Crystal record: Th3Rh3AlGa2 (Amm2)

This crystal was modelled from ThRhAl (P-62m) by replacing 66.7% of the Al by Ga in an ordered pattern.

r2SCAN: meta-GGA DFT (our DFT code), gave the structure
PBEsol: plane-wave DFT (our DFT code), relaxed for itself
PET-MAD-S 1.6: machine-learned potential, relaxed for itself
LDA: plane-wave DFT (VASP), at the r2SCAN geometry

Computing times, on virtual CPUs of a shared Intel Xeon (Granite Rapids) server
Method | k-points | One run
r2SCAN (our DFT code) | 5×5×8 | 3.6 min on 1 CPU
r2SCAN (VASP) | 5×5×8 | not given
PBEsol (our DFT code) | 5×5×8 | 3.5 min on 1 CPU
LDA (VASP) | 5×5×8 | not given
r2SCAN+rVV10 (VASP) | 5×5×8 | not given
PET-MAD-S 1.6 | n/a | under 1 s on 1 CPU
One run is the wall time to compute the 9-atom cell from scratch, at fixed geometry with those k-points, plus any analysis of its bands, orbitals and charges, which differs between methods.

The density of states is a broadened average over interpolated bands, and can be 20% or more from the value at the Fermi level itself. The k-mesh alone can make changes of about 3% in the density of states, so its trend here is hardly resolved.

The crystal is orthorhombic (Amm2). Its primitive cell in POSCAR format:
Th3Rh3AlGa2
1.0
7.1775 0.0178 0
-3.5733 6.1891 0
0 0 4.1212
Al Ga Rh Th
1 2 3 3
Direct
0 0.7727 0
0.2324 0.2307 0
0.7676 0.9983 0
0.3288 0.6679 0
0.6712 0.3391 0
0 0.9923 0.5
0 0.4145 0.5
0.5799 0.5822 0.5
0.4201 0.0023 0.5

Method | Formation energy (eV/atom) | Volume per atom (Å³) | Bulk modulus (GPa) | Density of states within 0.4 eV of E_F (states/eV per atom)
r2SCAN | −0.961 | 20.37 | n/a | 0.60
PBEsol | −0.900 | 19.81 | n/a | 0.64
PET-MAD-S 1.6 | −0.981 | 20.40 | 111 | n/a
LDA | n/a | n/a | n/a | 0.66

It has no band gap in r2SCAN.

At 0 K, PET-MAD-S 1.6 finds no imaginary vibration in a supercell of 18 atoms. Its r2SCAN energy of mixing from ThRhAl and ThRhGa in the P-62m structure is −3 meV/atom.